Relaxed structures: MgZnSe2

Hydrostatic pressure was applied to MgZnSe2. The atoms and the lattice relaxed at each pressure.

MgZnSe2 (P63mc), relaxed in LDA (VASP):
{"group": "P6_3mc", "cell": {"a": 4.042, "c": 13.289}, "sites": [["Mg", "2a", 0, 0, 0.0002], ["Se", "2a", 0, 0, 0.1925], ["Se", "2b", "1/3", "2/3", 0.4321], ["Zn", "2b", "1/3", "2/3", 0.2502]]}

MgZnSe2 (P63mc), at 2 GPa, relaxed in LDA (VASP):
{"group": "P6_3mc", "cell": {"a": 3.999, "c": 13.16}, "sites": [["Mg", "2a", 0, 0, 0.0006], ["Se", "2a", 0, 0, 0.1924], ["Se", "2b", "1/3", "2/3", 0.4321], ["Zn", "2b", "1/3", "2/3", 0.25]]}

MgZnSe2 (P63mc), at 4 GPa, relaxed in LDA (VASP):
{"group": "P6_3mc", "cell": {"a": 3.961, "c": 13.05}, "sites": [["Mg", "2a", 0, 0, 0.0009], ["Se", "2a", 0, 0, 0.1922], ["Se", "2b", "1/3", "2/3", 0.432], ["Zn", "2b", "1/3", "2/3", 0.2499]]}

MgZnSe2 (P63mc), at 8 GPa, relaxed in LDA (VASP):
{"group": "P6_3mc", "cell": {"a": 3.896, "c": 12.864}, "sites": [["Mg", "2a", 0, 0, 0.0014], ["Se", "2a", 0, 0, 0.192], ["Se", "2b", "1/3", "2/3", 0.4319], ["Zn", "2b", "1/3", "2/3", 0.2497]]}
